Relaxed structures: GeSSe

Sheets with different numbers of (0001) layers were taken from layered GeSSe, stacked as in the bulk. Each sheet stands free in vacuum, and its atoms and in-plane lattice relaxed.

A sheet of GeSSe (P3m1), 1 layer, relaxed in PBE+D3(BJ) (Quantum ESPRESSO):
3
Lattice="3.5063 0 0 -1.7531 3.0365 0 0 0 15.9036" pbc="T T F"
S 1.753 1.012 6.499
Ge 0 2.024 7.879
Se 0 0 9.409

A sheet of GeSSe (P3m1), 2 layers, relaxed in PBE+D3(BJ) (Quantum ESPRESSO):
6
Lattice="3.5097 0 0 -1.7548 3.0394 0 0 0 21.7339" pbc="T T F"
S 1.755 1.013 6.501
Ge 0 2.026 7.881
Se 0 0 9.408
S 1.755 1.013 12.33
Ge 0 2.026 13.709
Se 0 0 15.235

A sheet of GeSSe (P3m1), 3 layers, relaxed in PBE+D3(BJ) (Quantum ESPRESSO):
9
Lattice="3.5088 0 0 -1.7544 3.0387 0 0 0 27.5642" pbc="T T F"
S 1.754 1.013 6.483
Ge 0 2.026 7.864
Se 0 0 9.394
S 1.754 1.013 12.329
Ge 0 2.026 13.711
Se 0 0 15.234
S 1.754 1.013 18.177
Ge 0 2.026 19.558
Se 0 0 21.084
